Relaxed structures: Y2ScAlN4

In Y2ScAlN4, every Sc atom was replaced by Ga or In. Each began in the structure of Y2ScAlN4, and the atoms and the lattice relaxed within its symmetry.

Y2ScAlN4 (C2/m), relaxed in r2SCAN (VASP):
{"group": "C2/m", "cell": {"a": 10.755, "b": 3.254, "c": 5.695, "beta": 99.37}, "sites": [["Al", "2d", 0, 0.5, 0.5], ["N", "4i", 0.1101, 0, 0.3811], ["N", "4i", 0.1177, 0.5, 0.8696], ["Sc", "2a", 0, 0, 0], ["Y", "4i", 0.2491, 0.5, 0.2527]]}

Y2GaAlN4 (C2/m), relaxed in r2SCAN (VASP):
{"group": "C2/m", "cell": {"a": 10.439, "b": 3.245, "c": 5.615, "beta": 100.49}, "sites": [["Al", "2d", 0, 0.5, 0.5], ["Ga", "2a", 0, 0, 0], ["N", "4i", 0.1104, 0, 0.3776], ["N", "4i", 0.1112, 0.5, 0.8617], ["Y", "4i", 0.2467, 0.5, 0.2487]]}

Y2GaAlN4 (C2/m), relaxed in PBEsol (VASP):
{"group": "C2/m", "cell": {"a": 10.355, "b": 3.235, "c": 5.606, "beta": 100.47}, "sites": [["Al", "2d", 0, 0.5, 0.5], ["Ga", "2a", 0, 0, 0], ["N", "4i", 0.1111, 0, 0.3783], ["N", "4i", 0.1117, 0.5, 0.8622], ["Y", "4i", 0.2465, 0.5, 0.2486]]}

Y2InAlN4 (C2/m), relaxed in PBEsol (VASP):
{"group": "C2/m", "cell": {"a": 10.597, "b": 3.314, "c": 5.728, "beta": 100.9}, "sites": [["Al", "2d", 0, 0.5, 0.5], ["In", "2a", 0, 0, 0], ["N", "4i", 0.1134, 0, 0.3864], ["N", "4i", 0.1198, 0.5, 0.8528], ["Y", "4i", 0.2469, 0.5, 0.2513]]}

Y2GaAlN4 (C2/m), held on the lattice of Y2ScAlN4, relaxed in r2SCAN (VASP):
{"group": "C2/m", "cell": {"a": 10.755, "b": 3.254, "c": 5.695, "beta": 99.37}, "sites": [["Al", "2d", 0, 0.5, 0.5], ["Ga", "2a", 0, 0, 0], ["N", "4i", 0.1111, 0, 0.3813], ["N", "4i", 0.1117, 0.5, 0.8661], ["Y", "4i", 0.2468, 0.5, 0.2492]]}

Y2GaAlN4 (C2/m), held on the lattice of Y2ScAlN4, relaxed in PBEsol (VASP):
{"group": "C2/m", "cell": {"a": 10.679, "b": 3.237, "c": 5.662, "beta": 99.32}, "sites": [["Al", "2d", 0, 0.5, 0.5], ["Ga", "2a", 0, 0, 0], ["N", "4i", 0.1118, 0, 0.3816], ["N", "4i", 0.1122, 0.5, 0.8661], ["Y", "4i", 0.2466, 0.5, 0.2491]]}
